Computed properties of Na2MgZrSeS3 (P1)

This crystal was modelled from Li2MgZrSe4 (P2/m) by replacing 75% of the Se by S in an ordered pattern, then replacing Li by Na, then rearranging the S and Se atoms into a pattern of space group P1.

How was it computed?
The geometry is from HSE06 (VASP, 450 eV cutoff). Values from r2SCAN (VASP) follow a separate relaxation.

Computing times, on virtual CPUs of a shared AMD EPYC server
Method | k-points | One run
HSE06 (VASP) | 2×2×2 | 5.9 min on 16 CPUs
r2SCAN (VASP) | 4×4×4 | 3.7 min on 8 CPUs
HSE12s (VASP) | 2×2×2 | 4 min on 16 CPUs
One run is the wall time to compute the 16-atom cell from scratch, at fixed geometry with those k-points, plus any analysis of its bands, orbitals and charges, which differs between methods. Semilocal runs correct the energies, forces and stresses of HSE06 (VASP) for a coarse k-mesh, and a single run's time leaves them out.

The formation energy's elemental references include the S8 molecule. The HSE06 k-mesh is coarse, which can put its gap about 0.05 eV off.

Where are the atoms?
The crystal is triclinic (P1). Its primitive cell in POSCAR format:
Na2MgZrSeS3
1.0
-6.5752 3.8001 0.0112
-6.5741 -3.7981 0.0104
4.4064 0 6.6679
Na Mg S Se Zr
4 2 6 2 2
Direct
0.0004 0.9924 0.0005
0.4969 0.5072 0.0082
0.9988 0.5058 0.0094
0.5021 0.9951 0.0041
0.5049 0.999 0.5163
0.0012 0.507 0.5166
0.2346 0.2356 0.7231
0.7371 0.736 0.7248
0.7705 0.7711 0.3063
0.2604 0.7597 0.2995
0.246 0.7435 0.7306
0.7441 0.2465 0.7277
0.2629 0.261 0.2898
0.7575 0.2577 0.2817
0.0046 0.9998 0.5154
0.5021 0.5068 0.5165

What does the calculation predict?
Property | Method and value
Band gap (eV) | HSE06 gives 1.74, r2SCAN gives 1.20
Formation energy (eV/atom) | HSE06 gives −1.549, r2SCAN gives −1.657
Volume per atom (Å³) | HSE06 gives 20.84, r2SCAN gives 20.75

In HSE06 the gap is direct in this ordered cell; the valence edge is mainly Se p and S p; the conduction edge is mainly Zr d.

What is known of its stability?
At 0 K, the machine-learned potential PET-OMAD-S finds no imaginary vibration at the zone centre.